Relaxed structures: HfZr3Cl8

In HfZr3Cl8, every Cl atom was replaced by F, Br or I. Each began in the structure of HfZr3Cl8, and the atoms and the lattice relaxed within its symmetry.

HfZr3F8 (R3m), relaxed in rVV10 (our DFT code):
{"group": "R3m", "cell": {"a": 6.212, "c": 15.088}, "sites": [["F", "3a", 0, 0, 0.2407], ["F", "3a", 0, 0, 0.4267], ["F", "9b", 0.1704, 0.3408, 0.7591], ["F", "9b", 0.1706, 0.3413, 0.5742], ["Hf", "3a", 0, 0, 0.0002], ["Zr", "9b", 0.0018, 0.5009, 0.0002]]}

HfZr3F8 (R3m), relaxed in r2SCAN+D3(BJ) (our DFT code):
{"group": "R3m", "cell": {"a": 6.123, "c": 15.127}, "sites": [["F", "3a", 0, 0, 0.5745], ["F", "3a", 0, 0, 0.7581], ["F", "9b", 0.0087, 0.5043, 0.5758], ["F", "9b", 0.0093, 0.5046, 0.7576], ["Hf", "3a", 0, 0, 0.9998], ["Zr", "9b", 0.1677, 0.3354, 0.3332]]}

HfZr3Br8 (R3m), relaxed in rVV10 (our DFT code):
{"group": "R3m", "cell": {"a": 7.123, "c": 20.707}, "sites": [["Br", "3a", 0, 0, 0.5758], ["Br", "3a", 0, 0, 0.7571], ["Br", "9b", 0.0025, 0.5012, 0.5768], ["Br", "9b", 0.0026, 0.5013, 0.7563], ["Hf", "3a", 0, 0, 0.9999], ["Zr", "9b", 0.1678, 0.3356, 0.3332]]}

HfZr3Br8 (R3m), relaxed in r2SCAN+D3(BJ) (our DFT code):
{"group": "R3m", "cell": {"a": 7.042, "c": 20.691}, "sites": [["Br", "3a", 0, 0, 0.2444], ["Br", "3a", 0, 0, 0.4226], ["Br", "9b", 0.1681, 0.3362, 0.7548], ["Br", "9b", 0.1682, 0.3363, 0.5787], ["Hf", "3a", 0, 0, 0.0001], ["Zr", "9b", 0.0022, 0.5011, 0.0001]]}

HfZr3I8 (R3m), relaxed in rVV10 (our DFT code):
{"group": "R3m", "cell": {"a": 7.659, "c": 22.216}, "sites": [["Hf", "3a", 0, 0, 0.0001], ["I", "3a", 0, 0, 0.2438], ["I", "3a", 0, 0, 0.4232], ["I", "9b", 0.1675, 0.335, 0.7552], ["I", "9b", 0.1676, 0.3352, 0.5783], ["Zr", "9b", 0.0032, 0.5016, 0.0001]]}

HfZr3I8 (R3m), relaxed in r2SCAN+D3(BJ) (our DFT code):
{"group": "R3m", "cell": {"a": 7.574, "c": 22.245}, "sites": [["Hf", "3a", 0, 0, 0.0001], ["I", "3a", 0, 0, 0.2454], ["I", "3a", 0, 0, 0.4216], ["I", "9b", 0.1677, 0.3354, 0.7536], ["I", "9b", 0.1678, 0.3356, 0.58], ["Zr", "9b", 0.0028, 0.5014, 0.0001]]}

HfZr3Br8 (R3m), held on the lattice of HfZr3Cl8, relaxed in HSE06+D3 (VASP):
{"group": "R3m", "cell": {"a": 6.713, "c": 19.84}, "sites": [["Br", "3a", 0, 0, 0.2399], ["Br", "3a", 0, 0, 0.4271], ["Br", "9b", 0.1678, 0.3355, 0.7595], ["Br", "9b", 0.1679, 0.3357, 0.574], ["Hf", "3a", 0, 0, 0.0001], ["Zr", "9b", 0.0015, 0.5008, 0.0001]]}

HfZr3Br8 (R3m), held on the lattice of HfZr3Cl8, relaxed in rVV10 (our DFT code):
{"group": "R3m", "cell": {"a": 6.822, "c": 19.381}, "sites": [["Br", "3a", 0, 0, 0.5696], ["Br", "3a", 0, 0, 0.7633], ["Br", "9b", 0.0017, 0.5008, 0.5705], ["Br", "9b", 0.0019, 0.501, 0.7626], ["Hf", "3a", 0, 0, 0.9999], ["Zr", "9b", 0.1675, 0.335, 0.3333]]}

HfZr3Br8 (R3m), held on the lattice of HfZr3Cl8, relaxed in r2SCAN+D3(BJ) (our DFT code):
{"group": "R3m", "cell": {"a": 6.746, "c": 19.411}, "sites": [["Br", "3a", 0, 0, 0.238], ["Br", "3a", 0, 0, 0.4291], ["Br", "9b", 0.1677, 0.3353, 0.7614], ["Br", "9b", 0.1678, 0.3356, 0.5722], ["Hf", "3a", 0, 0, 0.0001], ["Zr", "9b", 0.0017, 0.5009, 0.0001]]}
